Relaxed structures: V4GeSiN2

One point defect at a time was put into V4GeSiN2: V vacancy (site 2 of 2); He interstitial. The perfect cell has 32 atoms. Its lattice was held, and the atoms relaxed.

A neutral V vacancy (site 2 of 2) in V4GeSiN2 (P-6m2), 32-atom cell, relaxed in r2SCAN:
{"group": "P3m1", "cell": {"a": 5.908, "c": 11.973}, "sites": [["Ge", "1b", "1/3", "2/3", 0.0021], ["Ge", "3d", 0.3308, 0.1654, 0.0017], ["N", "1c", "2/3", "1/3", 0.2505], ["N", "1c", "2/3", "1/3", 0.7459], ["N", "3d", 0.1661, 0.3321, 0.2522], ["N", "3d", 0.1662, 0.3324, 0.7472], ["Si", "1a", 0, 0, 0.4985], ["Si", "3d", 0.5037, 0.0073, 0.4996], ["V", "1a", 0, 0, 0.8388], ["V", "1b", "1/3", "2/3", 0.3448], ["V", "1b", "1/3", "2/3", 0.6557], ["V", "3d", 0.008, 0.504, 0.1709], ["V", "3d", 0.3241, 0.1621, 0.3388], ["V", "3d", 0.3317, 0.1658, 0.6573], ["V", "3d", 0.5012, 0.0023, 0.8313]]}

A neutral V vacancy (site 2 of 2) in V4GeSiN2 (P-6m2), 32-atom cell, relaxed in PBEsol:
{"group": "P3m1", "cell": {"a": 5.856, "c": 11.996}, "sites": [["Ge", "1b", "1/3", "2/3", 0.0019], ["Ge", "3d", 0.3301, 0.1651, 0.0022], ["N", "1c", "2/3", "1/3", 0.2511], ["N", "1c", "2/3", "1/3", 0.7463], ["N", "3d", 0.165, 0.3301, 0.2508], ["N", "3d", 0.1661, 0.3322, 0.7476], ["Si", "1a", 0, 0, 0.4988], ["Si", "3d", 0.5021, 0.0042, 0.4996], ["V", "1a", 0, 0, 0.8383], ["V", "1b", "1/3", "2/3", 0.3423], ["V", "1b", "1/3", "2/3", 0.6584], ["V", "3d", 0.0073, 0.5037, 0.1703], ["V", "3d", 0.3245, 0.1623, 0.3377], ["V", "3d", 0.332, 0.166, 0.6586], ["V", "3d", 0.501, 0.0021, 0.832]]}

A neutral He interstitial in V4GeSiN2 (P-6m2), 32-atom cell, relaxed in r2SCAN:
33
Lattice="5.9079 0 0 -2.954 5.1164 0 0 0 11.9727" pbc="T T T"
Ge 4.404 2.594 0.042
He 2.091 4.67 0.886
V 2.972 1.767 2.025
V 0.017 1.77 2.069
V -1.458 4.324 2.069
V 1.385 4.262 2.286
N 1.486 0.91 3.091
N 4.428 0.937 3.107
N -0.049 3.435 3.148
N 2.981 3.444 3.107
V 0.003 0.053 4.164
V 2.943 0.067 4.205
V -1.495 2.6 4.196
V 1.485 2.593 4.205
Si 0.004 1.739 6.03
Si 2.965 1.763 6.031
Si -1.491 4.328 6.03
Si 1.496 4.326 6.026
V 0.009 0.057 7.889
V 2.969 0.065 7.851
V -1.473 2.612 7.852
V 1.496 2.616 7.851
N 1.491 0.913 8.928
N 0.039 3.485 8.913
N 4.442 0.909 8.957
N 2.963 3.47 8.957
V 0.008 1.801 9.927
V -1.435 4.301 9.927
V 2.958 1.759 9.977
V 1.471 4.312 9.975
Ge 0.625 0.413 11.877
Ge 3.075 0.011 11.966
Ge 1.502 2.735 11.966

A neutral He interstitial in V4GeSiN2 (P-6m2), 32-atom cell, relaxed in PBEsol:
33
Lattice="5.8555 0 0 -2.9278 5.071 0 0 0 11.9959" pbc="T T T"
Ge -1.483 2.575 0.036
He 1.981 4.576 0.86
V 2.945 1.751 2.038
V 0.011 1.746 2.064
V -1.455 4.284 2.064
V 1.397 4.238 2.296
N 1.47 0.9 3.086
N 4.389 0.928 3.128
N 2.954 3.413 3.128
N -0.04 3.409 3.151
V 0.011 0.057 4.169
V 2.911 0.07 4.197
V -1.474 2.581 4.184
V 1.471 2.563 4.197
Si 0.011 1.734 6.046
Si 2.947 1.753 6.046
Si -1.465 4.291 6.046
Si 1.486 4.29 6.04
V 0.024 0.065 7.915
V 2.957 0.071 7.889
V -1.445 2.597 7.893
V 1.496 2.602 7.889
N 0.057 3.465 8.94
N 1.493 0.913 8.951
N 4.417 0.904 8.974
N 2.947 3.45 8.974
V 0.024 1.789 9.943
V -1.411 4.274 9.943
V 2.951 1.755 9.984
V 1.489 4.291 10.019
Ge 0.509 0.345 11.881
Ge 3.002 0.033 11.979
Ge 1.485 2.66 11.979
